Relaxed structures: Ag5Cu6Al

One point defect at a time was put into Ag5Cu6Al: Ag-on-Cu antisite (site 1 of 6); Ag vacancy (next to 5 Ag, 2 Al and 5 Cu); H interstitial. The perfect cell has 36 atoms. Its lattice was held, and the atoms relaxed.

Ag5Cu6Al (Cm), relaxed in r2SCAN:
{"group": "Cm", "cell": {"a": 13.787, "b": 2.781, "c": 10.207, "beta": 119.42}, "sites": [["Ag", "2a", 0.1408, 0, 0.4851], ["Ag", "2a", 0.1691, 0.5, 0.0046], ["Ag", "2a", 0.3242, 0.5, 0.4985], ["Ag", "2a", 0.3402, 0, 0.9919], ["Ag", "2a", 0.3911, 0.5, 0.2709], ["Al", "2a", 0.4616, 0, 0.7583], ["Cu", "2a", 0.0018, 0, 0.9915], ["Cu", "2a", 0.0463, 0.5, 0.2245], ["Cu", "2a", 0.1307, 0, 0.7521], ["Cu", "2a", 0.2025, 0, 0.2462], ["Cu", "2a", 0.292, 0.5, 0.7413], ["Cu", "2a", 0.4998, 0, 0.5351]]}

Ag5Cu6Al (Cm), relaxed in PBEsol:
{"group": "Cm", "cell": {"a": 13.684, "b": 2.768, "c": 10.113, "beta": 119.49}, "sites": [["Ag", "2a", 0.1421, 0, 0.4863], ["Ag", "2a", 0.1683, 0.5, 0.0035], ["Ag", "2a", 0.3246, 0.5, 0.4988], ["Ag", "2a", 0.3399, 0, 0.9927], ["Ag", "2a", 0.3903, 0.5, 0.2698], ["Al", "2a", 0.4615, 0, 0.7577], ["Cu", "2a", 0.0016, 0, 0.9925], ["Cu", "2a", 0.0462, 0.5, 0.2267], ["Cu", "2a", 0.1311, 0, 0.7517], ["Cu", "2a", 0.2029, 0, 0.246], ["Cu", "2a", 0.2921, 0.5, 0.7419], ["Cu", "2a", 0.4994, 0, 0.5326]]}

A neutral Ag-on-Cu antisite (site 1 of 6) in Ag5Cu6Al (Cm), 36-atom cell, relaxed in r2SCAN:
36
Lattice="6.8914 -4.171 -0.1647 -6.8914 -4.171 0.1647 -2.0918 -4.171 -8.8431" pbc="T T T"
Ag 0.203 -8.342 -8.867
Ag 0.253 -5.576 -8.858
Ag -6.638 -6.937 -8.693
Cu 4.327 -6.883 -6.934
Cu -2.538 -8.342 -6.818
Cu -2.565 -5.63 -6.77
Cu -0.484 -9.729 -6.701
Cu -0.484 -6.955 -6.701
Cu -0.5 -4.171 -6.669
Ag 1.999 -8.342 -6.546
Ag 1.981 -5.554 -6.525
Ag -4.91 -6.959 -6.36
Ag 4.42 -5.554 -4.654
Ag -0.008 -8.342 -4.472
Ag -2.472 -6.959 -4.489
Ag -0.016 -5.563 -4.467
Ag -2.465 -4.171 -4.508
Ag -0.016 -2.779 -4.467
Cu 2.245 -6.958 -4.216
Cu 2.225 -4.171 -4.193
Cu -4.647 -5.555 -4.051
Cu -1.643 -8.342 -2.277
Cu -1.608 -5.57 -2.253
Cu 2.988 -5.561 -2.289
Cu -1.608 -2.772 -2.253
Al 0.669 -6.922 -2.221
Al 0.63 -4.171 -2.172
Cu -3.903 -6.952 -2.124
Al -6.222 -5.591 -2.056
Cu -3.892 -4.171 -2.119
Cu 0.065 -5.545 -0.079
Cu 0.065 -2.797 -0.079
Ag -2.21 -6.928 -0.011
Ag -2.153 -4.171 -0.021
Ag -2.21 -1.414 -0.011
Ag -6.838 -4.171 0.097

A neutral Ag-on-Cu antisite (site 1 of 6) in Ag5Cu6Al (Cm), 36-atom cell, relaxed in PBEsol:
36
Lattice="6.8401 -4.1524 -0.1643 -6.8401 -4.1524 0.1643 -2.0746 -4.1524 -8.7556" pbc="T T T"
Ag 0.198 -8.305 -8.789
Ag 0.249 -5.551 -8.78
Ag -6.591 -6.906 -8.616
Cu 4.285 -6.863 -6.854
Cu -2.53 -8.305 -6.732
Cu -2.555 -5.594 -6.69
Cu -0.474 -9.687 -6.635
Cu -0.474 -6.923 -6.635
Cu -0.484 -4.152 -6.607
Ag 1.975 -8.305 -6.491
Ag 1.963 -5.529 -6.471
Ag -4.877 -6.928 -6.306
Ag 4.4 -5.53 -4.603
Ag -2.433 -4.152 -4.453
Ag -0.004 -8.305 -4.423
Ag -2.44 -6.927 -4.438
Ag -0.01 -5.538 -4.419
Ag -0.01 -2.766 -4.419
Cu 2.235 -6.927 -4.195
Cu 2.218 -4.152 -4.173
Cu -4.605 -5.53 -4.03
Cu 2.974 -5.536 -2.27
Cu -1.635 -8.305 -2.248
Al 0.666 -6.892 -2.202
Cu -1.601 -5.545 -2.225
Al 0.625 -4.152 -2.154
Cu -1.601 -2.76 -2.225
Cu -3.866 -6.921 -2.105
Cu -3.854 -4.152 -2.099
Al -6.174 -5.565 -2.038
Cu 0.056 -5.524 -0.067
Cu 0.056 -2.78 -0.067
Ag -2.199 -6.898 -0.004
Ag -2.143 -4.152 -0.013
Ag -2.199 -1.407 -0.004
Ag -6.791 -4.152 0.096

A neutral Ag vacancy (next to 5 Ag, 2 Al and 5 Cu) in Ag5Cu6Al (Cm), 36-atom cell, relaxed in r2SCAN:
35
Lattice="6.8914 -4.171 -0.1647 -6.8914 -4.171 0.1647 -2.0918 -4.171 -8.8431" pbc="T T T"
Ag 0.185 -8.347 -8.828
Ag 0.185 -5.556 -8.828
Ag -6.688 -6.952 -8.7
Cu 4.341 -6.952 -7.01
Cu -2.508 -8.362 -6.84
Cu -2.508 -5.542 -6.84
Cu -0.47 -9.797 -6.633
Cu -0.471 -6.952 -6.649
Cu -0.47 -4.107 -6.633
Ag 2.001 -8.348 -6.522
Ag 2.001 -5.556 -6.522
Ag -4.922 -6.952 -6.357
Ag 4.468 -5.582 -4.677
Ag 0.009 -8.411 -4.452
Ag -2.447 -6.952 -4.527
Ag 0.009 -5.493 -4.452
Ag -2.423 -4.15 -4.512
Cu 2.241 -6.952 -4.195
Cu 2.208 -4.106 -4.209
Cu -4.684 -5.626 -4.045
Cu -1.611 -8.351 -2.268
Cu -1.611 -5.552 -2.268
Cu 2.983 -5.538 -2.295
Cu -1.608 -2.781 -2.275
Al 0.636 -6.952 -2.182
Al 0.624 -4.147 -2.201
Cu -3.917 -6.952 -2.11
Cu -3.908 -4.195 -2.13
Al -6.268 -5.586 -2.037
Cu 0.046 -8.333 -0.092
Cu 0.046 -5.571 -0.092
Cu 0.04 -2.781 -0.09
Ag -2.195 -6.952 -0.035
Ag -2.182 -4.175 -0.015
Ag -2.182 -1.386 -0.015

A neutral Ag vacancy (next to 5 Ag, 2 Al and 5 Cu) in Ag5Cu6Al (Cm), 36-atom cell, relaxed in PBEsol:
35
Lattice="6.8401 -4.1524 -0.1643 -6.8401 -4.1524 0.1643 -2.0746 -4.1524 -8.7556" pbc="T T T"
Ag 0.18 -8.311 -8.749
Ag 0.18 -5.53 -8.749
Ag -6.638 -6.921 -8.621
Cu 4.295 -6.921 -6.92
Cu -2.503 -8.327 -6.754
Cu -2.503 -5.515 -6.754
Cu -0.459 -9.756 -6.563
Cu -0.463 -6.921 -6.587
Cu -0.459 -4.085 -6.563
Ag 1.977 -8.311 -6.468
Ag 1.977 -5.53 -6.468
Ag -4.879 -6.921 -6.31
Ag 4.449 -5.557 -4.623
Ag -2.417 -6.921 -4.474
Ag -2.391 -4.132 -4.458
Ag 0.015 -8.365 -4.404
Ag 0.015 -5.476 -4.404
Cu 2.236 -6.921 -4.177
Cu 2.2 -4.089 -4.19
Cu -4.64 -5.6 -4.026
Cu 2.97 -5.511 -2.276
Cu -1.602 -8.31 -2.24
Al 0.637 -6.921 -2.165
Cu -1.602 -5.531 -2.24
Al 0.618 -4.124 -2.189
Cu -1.604 -2.768 -2.247
Cu -3.88 -6.921 -2.091
Cu -3.87 -4.178 -2.112
Al -6.222 -5.565 -2.025
Cu 0.04 -8.293 -0.08
Cu 0.04 -5.548 -0.08
Cu 0.032 -2.768 -0.079
Ag -2.186 -6.921 -0.025
Ag -2.171 -4.158 -0.011
Ag -2.171 -1.379 -0.011

A neutral H interstitial in Ag5Cu6Al (Cm), 36-atom cell, relaxed in r2SCAN:
37
Lattice="6.8914 -4.171 -0.1647 -6.8914 -4.171 0.1647 -2.0918 -4.171 -8.8431" pbc="T T T"
Ag 0.167 -11.085 -8.884
Ag 0.167 -8.304 -8.884
H -2.983 -9.695 -7.514
Cu 4.366 -7.019 -7.033
Cu -2.525 -8.199 -6.868
Cu -2.556 -5.524 -6.868
Cu -0.493 -9.695 -6.716
Cu -0.478 -6.88 -6.726
Cu -0.478 -4.167 -6.726
Ag 1.963 -8.304 -6.562
Ag 1.926 -5.524 -6.543
Ag -4.928 -6.914 -6.398
Ag 4.365 -5.524 -4.722
Ag -0.067 -8.303 -4.502
Ag -2.523 -6.912 -4.542
Ag -0.056 -5.524 -4.463
Ag -2.523 -4.135 -4.542
Ag -0.067 -2.744 -4.502
Cu 2.184 -6.918 -4.218
Cu 2.184 -4.13 -4.218
Cu -4.709 -5.524 -4.062
Cu -1.66 -8.322 -2.3
Cu -1.67 -5.524 -2.301
Cu 2.953 -5.524 -2.314
Cu -1.66 -2.725 -2.3
Cu -3.943 -6.918 -2.152
Al 0.592 -6.92 -2.197
Cu -3.943 -4.129 -2.152
Al 0.592 -4.128 -2.197
Al -6.29 -5.524 -2.06
Ag 4.68 -5.524 -0.204
Cu 0.034 -8.34 -0.14
Ag -2.213 -6.939 -0.086
Cu 0.026 -5.524 -0.139
Ag -2.213 -4.109 -0.086
Cu 0.034 -2.708 -0.14
Ag -4.602 -5.524 0.093

A neutral H interstitial in Ag5Cu6Al (Cm), 36-atom cell, relaxed in PBEsol:
37
Lattice="6.8401 -4.1524 -0.1643 -6.8401 -4.1524 0.1643 -2.0746 -4.1524 -8.7556" pbc="T T T"
H -3.089 -9.651 -7.472
Cu 4.32 -6.962 -6.94
Cu -2.52 -8.188 -6.776
Cu -2.549 -5.499 -6.778
Cu -0.481 -9.651 -6.657
Cu -0.474 -6.857 -6.665
Cu -0.474 -4.141 -6.665
Ag 1.944 -8.268 -6.507
Ag 1.913 -5.499 -6.488
Ag -4.896 -6.882 -6.342
Ag 4.348 -5.499 -4.664
Ag -0.058 -8.266 -4.455
Ag -2.488 -6.881 -4.488
Ag -2.488 -4.117 -4.488
Ag -0.058 -2.732 -4.455
Ag -0.047 -5.499 -4.424
Cu 2.178 -6.888 -4.198
Cu 2.178 -4.11 -4.198
Cu -4.663 -5.499 -4.041
Cu -1.646 -8.282 -2.272
Cu -1.653 -5.499 -2.274
Cu 2.943 -5.499 -2.294
Cu -1.646 -2.716 -2.272
Al 0.592 -6.889 -2.182
Al 0.592 -4.109 -2.182
Cu -3.898 -6.887 -2.132
Cu -3.898 -4.111 -2.132
Al -6.241 -5.499 -2.039
Ag 4.647 -5.499 -0.199
Cu 0.033 -8.296 -0.122
Ag -2.194 -6.906 -0.073
Ag 2.248 -6.884 -0.053
Cu 0.033 -5.499 -0.124
Ag -2.194 -4.093 -0.073
Ag 2.248 -4.114 -0.053
Cu 0.033 -2.702 -0.122
Ag -4.57 -5.499 0.085
